Computed properties of B4Ge (R-3m)

This crystal was modelled from B4C (R-3m) by replacing C by Ge.

Structure relaxed by LDA in the program GPAW. Relaxed separately: the machine-learned potential PET-OMat-S and LAK (VASP).

Computing times, on virtual CPUs of a shared server
Method | k-points | One run
LDA (GPAW) | 7×7×7 | 2 min on 2 CPUs
PBEsol (VASP) | 7×7×7 | not given
LAK (VASP) | 7×7×7 | not given
PET-OMat-S | n/a | under 1 s on 1 CPU
One run is the wall time to compute the 15-atom cell from scratch, at fixed geometry with those k-points, plus any analysis of its bands, orbitals and charges, which differs between methods.

An atom moved by 0.9 Å as the cell relaxed, so its bonds may not be those that it was built with. A machine-learned potential finds that this structure, once disturbed, distorts and gains at least 89 meV per atom. The density of states is a broadened average over interpolated bands, and can be 20% or more from the value at the Fermi level itself. The orbitals' densities at the program's own Fermi level add up to more than the LDA density of states. Two such values in three are over 10% too low, and some by half.

The crystal is trigonal (R-3m). Its primitive cell in extended XYZ format, in Å:
15
Lattice="3.112 1.7967 4.1542 -3.112 1.7967 4.1542 0 -3.5935 4.1542" pbc="T T T"
B -1.731 -0.999 7.978
B 0 1.999 7.978
B 1.731 -0.999 7.978
B 1.731 0.999 4.485
B 0 -1.999 4.485
B -1.731 0.999 4.485
B -0.957 -0.553 11.014
B 0 1.106 11.014
B 0.957 -0.553 11.014
B 0.957 0.553 1.448
B 0 -1.106 1.448
B -0.957 0.553 1.448
Ge 0 0 8.509
Ge 0 0 3.954
Ge 0 0 6.231

Property | Method and value
Formation energy (eV/atom) | LDA gives 0.307, PET-OMat-S gives 0.321, LAK gives 0.378
Volume per atom (Å³) | LDA gives 9.29, PET-OMat-S gives 9.58, LAK gives 9.94
Bulk modulus (GPa) | PET-OMat-S gives 134
Density of states within 0.4 eV of E_F (states/eV per atom) | LDA gives 0.05, LAK gives 0.02

It has no band gap in LDA, and the states at the Fermi level are mainly Ge p and B p.

At 0 K, PET-OMat-S finds it unstable, with imaginary vibration at the zone centre (down to 180i cm⁻¹). In LDA it is unstable against its elements.